Relaxed structures: ZrMoN2

In ZrMoN2, every Mo atom was replaced by V or W. Each began in the structure of ZrMoN2, and the atoms and the lattice relaxed within its symmetry.

ZrWN2 (P-6m2), relaxed in PBE (VASP):
{"group": "P-6m2", "cell": {"a": 2.975, "c": 5.807}, "sites": [["N", "2i", "2/3", "1/3", 0.2787], ["W", "1d", "1/3", "2/3", 0.5], ["Zr", "1a", 0, 0, 0]]}
